Relaxed structures: Ge3Si

The amount of In in Ge3Si was varied, by putting it in place of one Ge atom (site 2 of 3) in cells of 32 and 8 atoms. In each cell the atoms and the lattice relaxed.

In substituting for Ge (site 2 of 3) in Ge3Si (P-6m2), 4.17% In, relaxed in r2SCAN (VASP):
{"group": "P3m1", "cell": {"a": 7.921, "c": 13.16}, "sites": [["Ge", "1a", 0, 0, 0.1045], ["Ge", "1c", "2/3", "1/3", 0.1568], ["Ge", "1c", "2/3", "1/3", 0.3455], ["Ge", "1c", "2/3", "1/3", 0.6534], ["Ge", "1c", "2/3", "1/3", 0.8419], ["Ge", "3d", 0.0022, 0.5011, 0.094], ["Ge", "3d", 0.0034, 0.5017, 0.9054], ["Ge", "3d", 0.1674, 0.3348, 0.1632], ["Ge", "3d", 0.1678, 0.3356, 0.3503], ["Ge", "3d", 0.1685, 0.337, 0.6492], ["Ge", "3d", 0.1715, 0.3429, 0.8348], ["In", "1a", 0, 0, 0.9112], ["Si", "1a", 0, 0, 0.4099], ["Si", "1a", 0, 0, 0.5907], ["Si", "3d", 0.5011, 0.0022, 0.4096], ["Si", "3d", 0.5012, 0.0024, 0.5888]]}

In substituting for Ge (site 2 of 3) in Ge3Si (P-6m2), 4.17% In, relaxed in PBEsol (GPAW):
{"group": "P3m1", "cell": {"a": 7.934, "c": 13.162}, "sites": [["Ge", "1a", 0, 0, 0.1043], ["Ge", "1c", "2/3", "1/3", 0.1565], ["Ge", "1c", "2/3", "1/3", 0.3451], ["Ge", "1c", "2/3", "1/3", 0.6537], ["Ge", "1c", "2/3", "1/3", 0.8423], ["Ge", "3d", 0.0023, 0.5012, 0.0938], ["Ge", "3d", 0.0037, 0.5019, 0.9053], ["Ge", "3d", 0.1675, 0.3351, 0.1633], ["Ge", "3d", 0.1679, 0.3357, 0.3506], ["Ge", "3d", 0.1684, 0.3368, 0.6489], ["Ge", "3d", 0.1706, 0.3413, 0.8349], ["In", "1a", 0, 0, 0.9116], ["Si", "1a", 0, 0, 0.4099], ["Si", "1a", 0, 0, 0.5906], ["Si", "3d", 0.5013, 0.0026, 0.4096], ["Si", "3d", 0.5014, 0.0027, 0.5888]]}

In substituting for Ge (site 2 of 3) in Ge3Si (P-6m2), 16.7% In, relaxed in r2SCAN (VASP):
8
Lattice="3.9628 0 0 -1.9814 3.4319 0 0 0 13.6667" pbc="T T T"
Ge 0 0 1.475
Ge 0 2.288 2.33
Ge 0 2.288 4.802
Si 0 0 5.598
Si 0 0 7.965
Ge 0 2.288 8.773
Ge 0 2.288 11.199
In 0 0 12.524

In substituting for Ge (site 2 of 3) in Ge3Si (P-6m2), 16.7% In, relaxed in PBEsol (GPAW):
8
Lattice="3.9615 0 0 -1.9808 3.4308 0 0 0 13.6594" pbc="T T T"
Ge 0 0 1.463
Ge 0 2.287 2.325
Ge 0 2.287 4.798
Si 0 0 5.595
Si 0 0 7.961
Ge 0 2.287 8.772
Ge 0 2.287 11.205
In 0 0 12.519
